Relaxed structures: Ru4Ir4Co

One point defect at a time was put into Ru4Ir4Co: Ru vacancy; Co-on-Ru antisite; Ir vacancy. The perfect cell has 27 atoms. Its lattice was held, and the atoms relaxed.

Ru4Ir4Co (I4/mmm), relaxed in r2SCAN:
{"group": "I4/mmm", "cell": {"a": 8.029, "c": 3.765}, "sites": [["Co", "2a", 0, 0, 0], ["Ir", "8h", 0.1658, 0.1658, 0.5], ["Ru", "8i", 0, 0.3371, 0]]}

A neutral Ru vacancy in Ru4Ir4Co (I4/mmm), 27-atom cell, spin-polarized, relaxed in r2SCAN:
{"group": "Imm2", "cell": {"a": 8.029, "b": 11.295, "c": 8.029}, "sites": [["Co", "2a", 0, 0, 0.0029], ["Co", "4d", 0, 0.3331, 0.0006], ["Ir", "4c", 0.1677, 0.5, 0.8329], ["Ir", "4c", 0.1679, 0.5, 0.1658], ["Ir", "8e", 0.1658, 0.1678, 0.8345], ["Ir", "8e", 0.1662, 0.167, 0.1667], ["Ru", "2a", 0, 0, 0.3407], ["Ru", "4c", 0.1631, 0.5, 0.4978], ["Ru", "4d", 0, 0.3327, 0.3357], ["Ru", "4d", 0, 0.3334, 0.6618], ["Ru", "8e", 0.1641, 0.1663, 0.4996]]}

A neutral Ru vacancy in Ru4Ir4Co (I4/mmm), 27-atom cell, spin-polarized, relaxed in PBEsol:
{"group": "Imm2", "cell": {"a": 7.996, "b": 11.253, "c": 7.996}, "sites": [["Co", "2a", 0, 0, 0.0065], ["Co", "4d", 0, 0.3332, 0.0002], ["Ir", "4c", 0.1663, 0.5, 0.1653], ["Ir", "4c", 0.1667, 0.5, 0.8339], ["Ir", "8e", 0.1652, 0.1677, 0.8349], ["Ir", "8e", 0.1656, 0.167, 0.1659], ["Ru", "2a", 0, 0, 0.3398], ["Ru", "4c", 0.1645, 0.5, 0.498], ["Ru", "4d", 0, 0.333, 0.3349], ["Ru", "4d", 0, 0.3333, 0.6629], ["Ru", "8e", 0.1649, 0.1668, 0.4991]]}

A neutral Co-on-Ru antisite in Ru4Ir4Co (I4/mmm), 27-atom cell, relaxed in r2SCAN:
{"group": "Imm2", "cell": {"a": 8.029, "b": 11.295, "c": 8.029}, "sites": [["Co", "2a", 0, 0, 0.002], ["Co", "2a", 0, 0, 0.6616], ["Co", "4d", 0, 0.3332, 0.9999], ["Ir", "4c", 0.166, 0.5, 0.8342], ["Ir", "4c", 0.1669, 0.5, 0.1657], ["Ir", "8e", 0.165, 0.1664, 0.8342], ["Ir", "8e", 0.1657, 0.1669, 0.1656], ["Ru", "2a", 0, 0, 0.3395], ["Ru", "4c", 0.1633, 0.5, 0.4993], ["Ru", "4d", 0, 0.3333, 0.3366], ["Ru", "4d", 0, 0.3335, 0.6627], ["Ru", "8e", 0.1626, 0.1662, 0.5002]]}

A neutral Co-on-Ru antisite in Ru4Ir4Co (I4/mmm), 27-atom cell, relaxed in PBEsol:
{"group": "Imm2", "cell": {"a": 7.996, "b": 11.253, "c": 7.996}, "sites": [["Co", "2a", 0, 0, 0.0022], ["Co", "2a", 0, 0, 0.6621], ["Co", "4d", 0, 0.3333, 0.9998], ["Ir", "4c", 0.1661, 0.5, 0.834], ["Ir", "4c", 0.1669, 0.5, 0.1659], ["Ir", "8e", 0.1652, 0.1663, 0.834], ["Ir", "8e", 0.1659, 0.1669, 0.1659], ["Ru", "2a", 0, 0, 0.3386], ["Ru", "4c", 0.1637, 0.5, 0.4994], ["Ru", "4d", 0, 0.3333, 0.3363], ["Ru", "4d", 0, 0.3334, 0.6632], ["Ru", "8e", 0.1631, 0.1663, 0.5002]]}

A neutral Ir vacancy in Ru4Ir4Co (I4/mmm), 27-atom cell, spin-polarized, relaxed in r2SCAN:
{"group": "Fmm2", "cell": {"a": 11.295, "b": 11.354, "c": 11.354}, "sites": [["Co", "4a", 0, 0, 0.9987], ["Co", "8d", 0.1665, 0, 0.4993], ["Ir", "4a", 0, 0, 0.3345], ["Ir", "8c", 0, 0.1669, 0.5], ["Ir", "8d", 0.1632, 0, 0.8304], ["Ir", "8d", 0.1685, 0, 0.1673], ["Ir", "16e", 0.1666, 0.1666, 0.9997], ["Ru", "8c", 0, 0.1689, 0.169], ["Ru", "8c", 0, 0.1701, 0.8339], ["Ru", "16e", 0.1674, 0.1686, 0.3316], ["Ru", "16e", 0.1678, 0.1698, 0.6689]]}

A neutral Ir vacancy in Ru4Ir4Co (I4/mmm), 27-atom cell, spin-polarized, relaxed in PBEsol:
{"group": "Fmm2", "cell": {"a": 11.253, "b": 11.308, "c": 11.308}, "sites": [["Co", "4a", 0, 0, 0.9977], ["Co", "8d", 0.1686, 0, 0.4973], ["Ir", "4a", 0, 0, 0.3357], ["Ir", "8c", 0, 0.1655, 0.5003], ["Ir", "8d", 0.1643, 0, 0.8325], ["Ir", "8d", 0.1683, 0, 0.1668], ["Ir", "16e", 0.1667, 0.166, 0.0001], ["Ru", "8c", 0, 0.1686, 0.1684], ["Ru", "8c", 0, 0.1691, 0.8343], ["Ru", "16e", 0.1674, 0.1682, 0.332], ["Ru", "16e", 0.1675, 0.1688, 0.6682]]}
